Relaxed structures: MgZr4N5

In MgZr4N5, every Mg atom was replaced by Ca, Co or Ni. Each began in the structure of MgZr4N5, and the atoms and the lattice relaxed within its symmetry.

MgZr4N5 (I4/m), relaxed in r2SCAN+rVV10:
{"group": "I4/m", "cell": {"a": 7.183, "c": 4.531}, "sites": [["Mg", "2a", 0, 0, 0], ["N", "2b", 0, 0, 0.5], ["N", "8h", 0.0961, 0.7028, 0], ["Zr", "8h", 0.1042, 0.7015, 0.5]]}

MgZr4N5 (I4/m), relaxed in HSE06:
{"group": "I4/m", "cell": {"a": 7.167, "c": 4.515}, "sites": [["Mg", "2a", 0, 0, 0], ["N", "2b", 0, 0, 0.5], ["N", "8h", 0.0961, 0.702, 0], ["Zr", "8h", 0.1048, 0.7014, 0.5]]}

CaZr4N5 (I4/m), relaxed in PBEsol:
{"group": "I4/m", "cell": {"a": 7.255, "c": 4.588}, "sites": [["Ca", "2a", 0, 0, 0], ["N", "2b", 0, 0, 0.5], ["N", "8h", 0.1007, 0.6906, 0], ["Zr", "8h", 0.1031, 0.7005, 0.5]]}

CaZr4N5 (I4/m), relaxed in r2SCAN+rVV10:
{"group": "I4/m", "cell": {"a": 7.295, "c": 4.613}, "sites": [["Ca", "2a", 0, 0, 0], ["N", "2b", 0, 0, 0.5], ["N", "8h", 0.1006, 0.6903, 0], ["Zr", "8h", 0.1033, 0.7005, 0.5]]}

CaZr4N5 (I4/m), relaxed in HSE06:
{"group": "I4/m", "cell": {"a": 7.278, "c": 4.6}, "sites": [["Ca", "2a", 0, 0, 0], ["N", "2b", 0, 0, 0.5], ["N", "8h", 0.1004, 0.69, 0], ["Zr", "8h", 0.1036, 0.7002, 0.5]]}

CoZr4N5 (I4/m), spin-polarized, not the ground state, unstable to distortion according to a learned potential, relaxed in PBEsol:
{"group": "I4/m", "cell": {"a": 7.119, "c": 4.496}, "sites": [["Co", "2a", 0, 0, 0], ["N", "2b", 0, 0, 0.5], ["N", "8h", 0.0998, 0.6951, 0], ["Zr", "8h", 0.1069, 0.703, 0.5]]}

CoZr4N5 (I4/m), spin-polarized, not the ground state, unstable to distortion according to a learned potential, relaxed in r2SCAN+rVV10:
{"group": "I4/m", "cell": {"a": 7.169, "c": 4.518}, "sites": [["Co", "2a", 0, 0, 0], ["N", "2b", 0, 0, 0.5], ["N", "8h", 0.1004, 0.693, 0], ["Zr", "8h", 0.1076, 0.703, 0.5]]}

CoZr4N5 (I4/m), spin-polarized, not the ground state, unstable to distortion according to a learned potential, relaxed in HSE06:
{"group": "I4/m", "cell": {"a": 7.162, "c": 4.508}, "sites": [["Co", "2a", 0, 0, 0], ["N", "2b", 0, 0, 0.5], ["N", "8h", 0.1011, 0.6906, 0], ["Zr", "8h", 0.1084, 0.7025, 0.5]]}

NiZr4N5 (I4/m), spin-polarized, unstable to distortion according to a learned potential, relaxed in PBEsol:
{"group": "I4/m", "cell": {"a": 7.137, "c": 4.491}, "sites": [["N", "2b", 0, 0, 0.5], ["N", "8h", 0.1012, 0.6933, 0], ["Ni", "2a", 0, 0, 0], ["Zr", "8h", 0.1081, 0.7026, 0.5]]}

NiZr4N5 (I4/m), spin-polarized, unstable to distortion according to a learned potential, relaxed in r2SCAN+rVV10:
{"group": "I4/m", "cell": {"a": 7.153, "c": 4.53}, "sites": [["N", "2b", 0, 0, 0.5], ["N", "8h", 0.0976, 0.6994, 0], ["Ni", "2a", 0, 0, 0], ["Zr", "8h", 0.1062, 0.7029, 0.5]]}

NiZr4N5 (I4/m), spin-polarized, unstable to distortion according to a learned potential, relaxed in HSE06:
{"group": "I4/m", "cell": {"a": 7.147, "c": 4.504}, "sites": [["N", "2b", 0, 0, 0.5], ["N", "8h", 0.0958, 0.7025, 0], ["Ni", "2a", 0, 0, 0], ["Zr", "8h", 0.1065, 0.7017, 0.5]]}
